Relaxed structures: Hf4NbN5

Biaxial strain was applied to Hf4NbN5 in the (001) plane. Positive strain is tensile. The atoms and the rest of the lattice relaxed, so that the only stress is the imposed one.

Hf4NbN5 (I4/mmm), +1.5% biaxial strain in the (001) plane, relaxed in PBEsol (Quantum ESPRESSO):
{"group": "I4/mmm", "cell": {"a": 3.207, "c": 22.307}, "sites": [["Hf", "4e", 0, 0, 0.0973], ["Hf", "4e", 0, 0, 0.2997], ["N", "2a", 0, 0, 0], ["N", "4e", 0, 0, 0.1987], ["N", "4e", 0, 0, 0.3996], ["Nb", "2b", 0, 0, 0.5]]}

Hf4NbN5 (I4/mmm), +3% biaxial strain in the (001) plane, relaxed in PBEsol (Quantum ESPRESSO):
{"group": "I4/mmm", "cell": {"a": 3.255, "c": 22.188}, "sites": [["Hf", "4e", 0, 0, 0.0974], ["Hf", "4e", 0, 0, 0.3], ["N", "2a", 0, 0, 0], ["N", "4e", 0, 0, 0.199], ["N", "4e", 0, 0, 0.3997], ["Nb", "2b", 0, 0, 0.5]]}

Hf4NbN5 (I4/mmm), +4.5% biaxial strain in the (001) plane, relaxed in PBEsol (Quantum ESPRESSO):
{"group": "I4/mmm", "cell": {"a": 3.302, "c": 22.059}, "sites": [["Hf", "4e", 0, 0, 0.0974], ["Hf", "4e", 0, 0, 0.3005], ["N", "2a", 0, 0, 0], ["N", "4e", 0, 0, 0.1994], ["N", "4e", 0, 0, 0.3999], ["Nb", "2b", 0, 0, 0.5]]}

Hf4NbN5 (I4/mmm), +4.5% biaxial strain in the (001) plane, other dimensions held, relaxed in PBEsol (Quantum ESPRESSO):
{"group": "I4/mmm", "cell": {"a": 3.302, "c": 22.438}, "sites": [["Hf", "4e", 0, 0, 0.097], ["Hf", "4e", 0, 0, 0.3001], ["N", "2a", 0, 0, 0], ["N", "4e", 0, 0, 0.199], ["N", "4e", 0, 0, 0.3997], ["Nb", "2b", 0, 0, 0.5]]}
